Relaxed structures from a DFT study of ZnO (P63mc) with Cd on 6.25% of the Zn sites (2.6×10²¹ cm⁻³); periodic array of neutral dopants, at the undoped r2SCAN lattice

They can include metastable forms, forms that only their symmetry keeps from distorting, and reference structures, such as a clean host or a free molecule. Many lattices were held, and may come from another functional.

A doped cell (CdZn15O16), relaxed in r2SCAN on the undoped crystal's lattice:
{"group": "P3m1", "cell": {"a": 6.471, "c": 10.423}, "sites": [["Cd", "1c", "2/3", "1/3", 0.0044], ["O", "1b", "1/3", "2/3", 0.4361], ["O", "1b", "1/3", "2/3", 0.9422], ["O", "1c", "2/3", "1/3", 0.2116], ["O", "1c", "2/3", "1/3", 0.6888], ["O", "3d", 0.166, 0.3321, 0.1893], ["O", "3d", 0.1687, 0.3375, 0.6879], ["O", "3d", 0.3113, 0.1556, 0.9316], ["O", "3d", 0.3309, 0.1655, 0.4432], ["Zn", "1b", "1/3", "2/3", 0.2473], ["Zn", "1b", "1/3", "2/3", 0.7523], ["Zn", "1c", "2/3", "1/3", 0.4985], ["Zn", "3d", 0.1661, 0.3322, 0.9992], ["Zn", "3d", 0.1685, 0.3369, 0.4999], ["Zn", "3d", 0.327, 0.1635, 0.2548], ["Zn", "3d", 0.3307, 0.1653, 0.7442]]}
